Relaxed structures: CrPd2O6

One point defect at a time was put into a sheet of CrPd2O6: O vacancy (next to 1 Cr and 2 Pd); Cr-on-Pd antisite. The perfect cell has 27 atoms. Its lattice was held, and the atoms relaxed.

A sheet of CrPd2O6, spin-polarized, relaxed in r2SCAN:
27
Lattice="-4.4727 -7.8021 0 8.9454 0 0 0 0 15" pbc="T T F"
O -1.491 -4.323 6.509
O 1.491 -4.323 6.509
O 4.473 -4.323 6.509
O 0 -1.669 6.532
O 2.982 -1.669 6.532
O 5.964 -1.669 6.532
O -2.982 -7.004 6.571
O 0 -7.004 6.571
O 2.982 -7.004 6.571
Pd -2.982 -5.226 7.496
Pd 0 -5.226 7.496
Pd 2.982 -5.226 7.496
Pd 1.491 -2.577 7.504
Pd 4.473 -2.577 7.504
Pd 7.455 -2.577 7.504
Cr 0 0 7.5
Cr 2.982 0 7.5
Cr 5.964 0 7.5
O 1.491 -0.798 8.429
O 4.473 -0.798 8.429
O 7.455 -0.798 8.429
O -1.491 -6.133 8.468
O 1.491 -6.133 8.468
O 4.473 -6.133 8.468
O 0 -3.479 8.491
O 2.982 -3.479 8.491
O 5.964 -3.479 8.491

A sheet of CrPd2O6, spin-polarized, relaxed in PBEsol:
27
Lattice="-4.4632 -7.7823 0 8.9263 0 0 0 0 15" pbc="T T F"
O -1.488 -4.309 6.516
O 1.488 -4.309 6.516
O 4.463 -4.309 6.516
O 0 -1.646 6.542
O 2.975 -1.646 6.542
O 5.951 -1.646 6.542
O -2.975 -6.994 6.575
O 0 -6.994 6.575
O 2.975 -6.994 6.575
Pd -2.975 -5.216 7.494
Pd 0 -5.216 7.494
Pd 2.975 -5.216 7.494
Pd 1.488 -2.566 7.506
Pd 4.463 -2.566 7.506
Pd 7.439 -2.566 7.506
Cr 0 0 7.5
Cr 2.975 0 7.5
Cr 5.951 0 7.5
O 1.488 -0.789 8.425
O 4.463 -0.789 8.425
O 7.439 -0.789 8.425
O -1.488 -6.136 8.458
O 1.488 -6.136 8.458
O 4.463 -6.136 8.458
O 0 -3.473 8.484
O 2.975 -3.473 8.484
O 5.951 -3.473 8.484

A neutral O vacancy (next to 1 Cr and 2 Pd) in a sheet of CrPd2O6, 27-atom cell, spin-polarized, relaxed in r2SCAN:
26
Lattice="-4.4727 -7.8021 0 8.9454 0 0 0 0 15" pbc="T T F"
O 0 -1.725 6.39
O -1.445 -4.331 6.521
O 1.445 -4.331 6.521
O 4.473 -4.287 6.51
O -3.075 -6.991 6.6
O 0 -7.011 6.612
O 3.075 -6.991 6.6
O 2.983 -1.647 6.557
O 5.962 -1.647 6.557
Cr 0 -0.136 7.21
Pd 0 -5.237 7.54
Pd 3.081 -5.214 7.515
Pd 5.864 -5.214 7.515
Pd -1.485 -2.592 7.493
Pd 1.485 -2.592 7.493
Pd 4.473 -2.536 7.524
Cr -1.497 -7.783 7.555
Cr 1.497 -7.783 7.555
O 1.409 -0.791 8.405
O 7.537 -0.791 8.405
O -1.549 -6.133 8.481
O 1.549 -6.133 8.481
O 0 -3.473 8.495
O 2.972 -3.456 8.497
O 5.973 -3.456 8.497
O 4.473 -0.795 8.492

A neutral O vacancy (next to 1 Cr and 2 Pd) in a sheet of CrPd2O6, 27-atom cell, spin-polarized, relaxed in PBEsol:
26
Lattice="-4.4632 -7.7823 0 8.9263 0 0 0 0 15" pbc="T T F"
O 0 -1.701 6.431
O -1.435 -4.312 6.534
O 1.435 -4.312 6.534
O 4.463 -4.278 6.509
O -3.057 -6.98 6.587
O 0 -7.001 6.605
O 3.057 -6.98 6.587
O 2.975 -1.631 6.561
O 5.952 -1.631 6.561
Cr 0 -0.1 7.246
Cr -1.493 -7.77 7.55
Cr 1.493 -7.77 7.55
Pd 0 -5.228 7.539
Pd 3.077 -5.213 7.505
Pd 5.849 -5.213 7.505
Pd 1.483 -2.579 7.502
Pd 7.443 -2.579 7.502
Pd 4.463 -2.536 7.519
O 1.438 -0.775 8.413
O 7.488 -0.775 8.413
O -1.553 -6.137 8.462
O 1.553 -6.137 8.462
O 0 -3.469 8.494
O 2.975 -3.459 8.486
O 5.951 -3.459 8.486
O 4.463 -0.785 8.479

A neutral Cr-on-Pd antisite in a sheet of CrPd2O6, 27-atom cell, spin-polarized, relaxed in r2SCAN:
27
Lattice="-4.4727 -7.8021 0 8.9454 0 0 0 0 15" pbc="T T F"
O -1.539 -4.365 6.537
O 4.52 -4.365 6.537
O 1.491 -4.328 6.525
O 5.964 -1.684 6.538
O 0.003 -7.005 6.56
O 2.979 -7.005 6.56
O -2.982 -6.891 6.575
O -0.005 -1.655 6.551
O 2.986 -1.655 6.551
Cr -1.47 -7.768 7.539
Cr 1.491 -7.797 7.512
Cr 4.452 -7.768 7.539
Cr -2.982 -5.274 7.46
Pd -0.015 -5.231 7.5
Pd 2.997 -5.231 7.5
Pd 1.491 -2.571 7.504
Pd 4.48 -2.602 7.5
Pd 7.448 -2.602 7.5
O 5.964 -3.571 8.426
O 1.491 -0.772 8.388
O 4.474 -0.798 8.411
O 7.453 -0.798 8.411
O -1.542 -6.101 8.464
O 1.491 -6.13 8.469
O 4.523 -6.101 8.464
O -0.004 -3.483 8.488
O 2.986 -3.483 8.488

A neutral Cr-on-Pd antisite in a sheet of CrPd2O6, 27-atom cell, spin-polarized, relaxed in PBEsol:
27
Lattice="-4.4632 -7.7823 0 8.9263 0 0 0 0 15" pbc="T T F"
O -1.552 -4.352 6.548
O 4.527 -4.352 6.548
O 1.488 -4.319 6.531
O 5.951 -1.659 6.549
O 0.001 -6.991 6.57
O 2.975 -6.991 6.57
O -2.975 -6.916 6.591
O -0.006 -1.633 6.556
O 2.981 -1.633 6.556
Cr -1.479 -7.755 7.5
Cr 4.454 -7.755 7.5
Cr -2.975 -5.243 7.472
Pd -0.014 -5.217 7.498
Pd 2.99 -5.217 7.498
Pd 1.488 -2.558 7.507
Pd 4.472 -2.586 7.506
Pd 7.429 -2.586 7.506
Cr 5.951 -0.011 7.516
O -1.553 -6.102 8.425
O 4.528 -6.102 8.425
O 5.951 -3.55 8.446
O 1.488 -0.772 8.411
O 4.459 -0.792 8.425
O 7.442 -0.792 8.425
O 1.488 -6.123 8.455
O -0.002 -3.472 8.482
O 2.978 -3.472 8.482
